Relaxed structures: B4P2AsSb

One point defect at a time was put into B4P2AsSb: B vacancy (next to 2 As and 2 P); B-on-P antisite. The perfect cell has 32 atoms. Its lattice was held, and the atoms relaxed.

B4P2AsSb (Pmm2), relaxed in TM (VASP):
{"group": "Pmm2", "cell": {"a": 3.346, "b": 6.7, "c": 4.765}, "sites": [["As", "1d", 0.5, 0.5, 0.7472], ["B", "1a", 0, 0, 0.048], ["B", "1b", 0, 0.5, 0.0033], ["B", "2h", 0.5, 0.2657, 0.4752], ["P", "2g", 0, 0.2576, 0.2498], ["Sb", "1c", 0.5, 0, 0.7513]]}

A neutral B vacancy (next to 2 As and 2 P) in B4P2AsSb (Pmm2), 32-atom cell, spin-polarized, relaxed in r2SCAN (our DFT code):
{"group": "Fmm2", "cell": {"a": 13.478, "b": 13.488, "c": 9.587}, "sites": [["As", "8d", 0.1219, 0, 0.8761], ["As", "8d", 0.125, 0, 0.3783], ["B", "4a", 0, 0, 0.2496], ["B", "8b", 0.25, 0.25, 0.2268], ["B", "8c", 0, 0.2462, 0.2264], ["B", "8d", 0.2487, 0, 0.7499], ["B", "16e", 0.1248, 0.1166, 0.0122], ["B", "16e", 0.1252, 0.1182, 0.5121], ["P", "8c", 0, 0.1187, 0.1258], ["P", "8c", 0, 0.1317, 0.6191], ["P", "16e", 0.2498, 0.1214, 0.626], ["Sb", "16e", 0.125, 0.2488, 0.874]]}

A neutral B vacancy (next to 2 As and 2 P) in B4P2AsSb (Pmm2), 32-atom cell, spin-polarized, relaxed in PBEsol (our DFT code):
{"group": "Fmm2", "cell": {"a": 13.421, "b": 13.438, "c": 9.538}, "sites": [["As", "8d", 0.1201, 0, 0.8736], ["As", "8d", 0.1252, 0, 0.3782], ["B", "4a", 0, 0, 0.2496], ["B", "8b", 0.25, 0.25, 0.226], ["B", "8c", 0, 0.2462, 0.2261], ["B", "8d", 0.2485, 0, 0.7495], ["B", "16e", 0.1246, 0.1163, 0.0121], ["B", "16e", 0.1252, 0.1179, 0.5129], ["P", "8c", 0, 0.1186, 0.1257], ["P", "8c", 0, 0.1303, 0.6213], ["P", "16e", 0.2499, 0.1211, 0.6257], ["Sb", "16e", 0.125, 0.249, 0.8746]]}

A neutral B vacancy (next to 2 As and 2 P) in B4P2AsSb (Pmm2), 32-atom cell, spin-polarized, relaxed in r2SCAN+rVV10 (our DFT code):
{"group": "Fmm2", "cell": {"a": 13.448, "b": 13.467, "c": 9.567}, "sites": [["As", "8d", 0.1213, 0, 0.8754], ["As", "8d", 0.1251, 0, 0.3783], ["B", "4a", 0, 0, 0.2496], ["B", "8b", 0.25, 0.25, 0.2266], ["B", "8c", 0, 0.2463, 0.2264], ["B", "8d", 0.2486, 0, 0.7498], ["B", "16e", 0.1247, 0.1165, 0.0121], ["B", "16e", 0.1252, 0.1181, 0.5123], ["P", "8c", 0, 0.1188, 0.1258], ["P", "8c", 0, 0.1311, 0.6198], ["P", "16e", 0.2498, 0.1213, 0.6259], ["Sb", "16e", 0.125, 0.2489, 0.8742]]}

A neutral B vacancy (next to 2 As and 2 P) in B4P2AsSb (Pmm2), 32-atom cell, spin-polarized, relaxed in TM (VASP):
{"group": "Fmm2", "cell": {"a": 13.384, "b": 13.401, "c": 9.529}, "sites": [["As", "8d", 0.1201, 0, 0.8735], ["As", "8d", 0.1252, 0, 0.378], ["B", "4a", 0, 0, 0.2496], ["B", "8b", 0.25, 0.25, 0.225], ["B", "8c", 0, 0.2458, 0.2252], ["B", "8d", 0.2486, 0, 0.7495], ["B", "16e", 0.1247, 0.1159, 0.0128], ["B", "16e", 0.1253, 0.1176, 0.5133], ["P", "8c", 0, 0.1183, 0.1257], ["P", "8c", 0, 0.1306, 0.6207], ["P", "16e", 0.25, 0.121, 0.1258], ["Sb", "16e", 0.125, 0.249, 0.8747]]}

A neutral B-on-P antisite in B4P2AsSb (Pmm2), 32-atom cell, relaxed in r2SCAN (our DFT code):
32
Lattice="6.7392 0 4.7936 -6.7392 0 4.7936 0 -6.7442 -4.7936" pbc="T T T"
As -1.662 -3.36 -1.182
As 1.662 -3.36 -1.182
B 0 -3.255 0.104
B 0 -6.736 0.226
B 0 -0.134 0.365
P -3.371 -4.999 1.199
P 0 -4.969 1.189
P 3.371 -4.999 1.199
P -3.337 -1.74 1.201
B 0 -1.729 1.189
P 3.337 -1.74 1.201
B -1.57 -1.796 2.197
B 1.57 -1.796 2.197
B -1.677 -4.954 2.287
B 1.677 -4.954 2.287
B -5.056 -4.948 2.299
B 5.056 -4.948 2.299
As -1.672 -3.35 3.557
As 1.672 -3.35 3.557
Sb -1.681 -0.03 3.555
Sb 1.681 -0.03 3.555
B -3.366 -3.365 4.791
B 0 -3.386 4.795
B 3.366 -3.365 4.791
B -3.379 -0.002 5.027
B 3.379 -0.002 5.027
P 0 -5.031 5.994
P 0 -1.745 5.987
B -1.692 -1.794 7.082
B 1.692 -1.794 7.082
Sb -1.649 -0.008 8.396
Sb 1.649 -0.008 8.396

A neutral B-on-P antisite in B4P2AsSb (Pmm2), 32-atom cell, relaxed in PBEsol (our DFT code):
32
Lattice="6.7104 0 4.769 -6.7104 0 4.769 0 -6.7192 -4.769" pbc="T T T"
As -1.652 -3.347 -1.17
As 1.652 -3.347 -1.17
B 0 -3.24 0.109
B 0 -6.711 0.228
B 0 -0.136 0.367
P -3.357 -4.978 1.194
P 3.357 -4.978 1.194
P 0 -4.949 1.183
P -3.322 -1.736 1.196
B 0 -1.726 1.184
P 3.322 -1.736 1.196
B -1.558 -1.791 2.177
B 1.558 -1.791 2.177
B -5.035 -4.927 2.284
B -1.67 -4.934 2.272
B 1.67 -4.934 2.272
B 5.035 -4.927 2.284
As -1.665 -3.336 3.54
As 1.665 -3.336 3.54
Sb -1.674 -0.032 3.533
Sb 1.674 -0.032 3.533
B -3.351 -3.352 4.769
B 0 -3.374 4.773
B 3.351 -3.352 4.769
B -3.363 -0.001 5.004
B 3.363 -0.001 5.004
P 0 -5.012 5.962
P 0 -1.741 5.957
B -1.685 -1.789 7.042
B 1.685 -1.789 7.042
Sb -1.641 -0.007 8.354
Sb 1.641 -0.007 8.354

A neutral B-on-P antisite in B4P2AsSb (Pmm2), 32-atom cell, relaxed in r2SCAN+rVV10 (our DFT code):
32
Lattice="6.724 0 4.7837 -6.724 0 4.7837 0 -6.7334 -4.7837" pbc="T T T"
As -1.658 -3.354 -1.178
As 1.658 -3.354 -1.178
B 0 -3.25 0.104
B 0 -6.726 0.226
B 0 -0.133 0.364
P -3.363 -4.99 1.197
P 0 -4.961 1.186
P 3.363 -4.99 1.197
P -3.329 -1.738 1.199
B 0 -1.726 1.187
P 3.329 -1.738 1.199
B -1.566 -1.794 2.191
B 1.566 -1.794 2.191
B -5.045 -4.94 2.294
B -1.673 -4.946 2.282
B 1.673 -4.946 2.282
B 5.045 -4.94 2.294
As -1.668 -3.344 3.55
As 1.668 -3.344 3.55
Sb -1.677 -0.03 3.547
Sb 1.677 -0.03 3.547
B -3.358 -3.359 4.781
B 0 -3.38 4.785
B 3.358 -3.359 4.781
B -3.371 -0.001 5.017
B 3.371 -0.001 5.017
P 0 -5.023 5.981
P 0 -1.742 5.974
B -1.688 -1.792 7.067
B 1.688 -1.792 7.067
Sb -1.645 -0.008 8.379
Sb 1.645 -0.008 8.379

A neutral B-on-P antisite in B4P2AsSb (Pmm2), 32-atom cell, relaxed in TM (VASP):
32
Lattice="6.6922 0 4.7647 -6.6922 0 4.7647 0 -6.7004 -4.7647" pbc="T T T"
As -1.647 -3.338 -1.168
As 1.647 -3.338 -1.168
B 0 -3.227 0.109
B 0 -6.692 0.238
B 0 -0.135 0.38
P -3.349 -4.962 1.192
P 3.349 -4.962 1.192
P 0 -4.932 1.179
P -3.311 -1.732 1.196
B 0 -1.727 1.183
P 3.311 -1.732 1.196
B -1.552 -1.791 2.169
B 1.552 -1.791 2.169
B -5.021 -4.909 2.278
B -1.666 -4.917 2.264
B 1.666 -4.917 2.264
B 5.021 -4.909 2.278
As -1.661 -3.326 3.538
As 1.661 -3.326 3.538
Sb -1.672 -0.034 3.528
Sb 1.672 -0.034 3.528
B 0 -3.366 4.769
B -3.341 -3.342 4.765
B 3.341 -3.342 4.765
B -3.355 0 5.01
B 3.355 0 5.01
P 0 -4.998 5.957
P 0 -1.737 5.95
B -1.682 -1.788 7.03
B 1.682 -1.788 7.03
Sb -1.633 -0.007 8.344
Sb 1.633 -0.007 8.344
